Monoclinic HfZr3Al4 from first principles

HfZr3Al4 was built from HfB (Cmcm) by replacing 75% of the Hf by Zr in an ordered pattern, then replacing B by Al.

How was it computed?
We optimised the atoms and lattice with plane-wave r2SCAN, keeping the symmetry. For comparison we relaxed it with the hybrid HSE06 and PBEsol.

Computing times, on virtual CPUs of a shared Intel Xeon server
Method | k-points | One run
r2SCAN | 7×7×7 | 3.5 min on 1 CPU
PBEsol | 7×7×7 | 83 s on 1 CPU
HSEsol | 6×6×6 | 2.4 min on 4 CPUs
HSE06 | 6×6×6 | 2.4 min on 4 CPUs
One run is the wall time to compute the 8-atom cell from scratch, at fixed geometry with those k-points, plus any analysis of its bands, orbitals and charges, which differs between methods.

The cell's proportions changed by 41% as it relaxed. HSE06 tends to make a metal's bands too wide and its moments too large, so a GGA is often nearer to measurement. The density of states is a broadened average over interpolated bands, and can be 20% or more from the value at the Fermi level itself.

Where are the atoms?
data_HfZr3Al4
_symmetry_space_group_name_H-M 'Cm'
_symmetry_Int_Tables_number 8
_cell_length_a 6.679
_cell_length_b 8.549
_cell_length_c 5.687
_cell_angle_alpha 90
_cell_angle_beta 107.01
_cell_angle_gamma 90
loop_
_atom_site_label
_atom_site_fract_x
_atom_site_fract_y
_atom_site_fract_z
Al1 0.3398 0.2507 0.8579
Al2 0.9012 0 0.1416
Al3 0.4191 0 0.1416
Zr1 0.2047 0.2446 0.3203
Zr2 0.0482 0 0.6841
Hf1 0.5426 0 0.6762

What is known of its stability?
At 0 K, r2SCAN finds no imaginary vibration at the zone centre.

What does the calculation predict?
Property | r2SCAN | HSE06 | PBEsol
Formation energy (eV/atom) | −0.511 | −0.528 | −0.456
Volume per atom (Å³) | 19.41 | 19.34 | 19.03
Bulk modulus (GPa) | n/a | n/a | 117
Density of states at E_F (states/eV per atom) | 0.58 | 0.45 | 0.69
Shear modulus (GPa) | n/a | n/a | 72
Debye temperature from elasticity (K) | n/a | n/a | 424

It has no band gap in r2SCAN, and the states at the Fermi level are mainly Zr d. It has none in HSEsol or HSE06 either.